Computed properties of NiAuSi4 (P4/mmm)

The starting structure is that of NiSi2 (Fm-3m), with 1/2 of the Ni replaced by Au in one ordered arrangement.

Method
The geometry is from PBE (Quantum ESPRESSO, 45 Ry cutoff) under symmetry constraints. Values from the machine-learned potential PET-OMat-S and PBEsol (VASP) follow a separate relaxation.

Computing times, on virtual CPUs of a shared server
Method | k-points | One run
PBE (Quantum ESPRESSO) | 9×9×6 | 1.8 min on 2 CPUs
PBEsol (VASP) | 9×9×6 | not given
r2SCAN (VASP) | 9×9×6 | not given
PET-OMat-S | n/a | under 1 s on 1 CPU
One run is the wall time to compute the 6-atom cell from scratch, at fixed geometry with those k-points, plus any analysis of its bands, orbitals and charges, which differs between methods.

A machine-learned potential finds that this structure, once disturbed, distorts and gains at least 22 meV per atom. The density of states is a broadened average over interpolated bands, and can be 20% or more from the value at the Fermi level itself. The properties listed below are for a state with no moment on Ni.

Properties
Property | Method and value
Formation energy (eV/atom) | PBE gives −0.011, PET-OMat-S gives −0.008, PBEsol gives −0.107
Volume per atom (Å³) | PBE gives 15.84, PET-OMat-S gives 16.02, PBEsol gives 15.34
Density of states at E_F (states/eV per atom) | PBE gives 0.39, PBEsol gives 0.38
Highest phonon at Γ (cm⁻¹) | PBE gives 331, PET-OMat-S gives 326, PBEsol gives 350

It has no band gap in PBE.

Stability
At 0 K, PBE finds no imaginary vibration at the zone centre, though PET-OMat-S finds it unstable against strain.

Structure
{"space_group": "P4/mmm (No. 123)", "abc_angstrom": [3.913, 3.913, 6.207], "angles": [90, 90, 90], "sites": [["Si", "4i", 0, 0.5, 0.28], ["Ni", "1d", 0.5, 0.5, 0.5], ["Au", "1a", 0, 0, 0]]}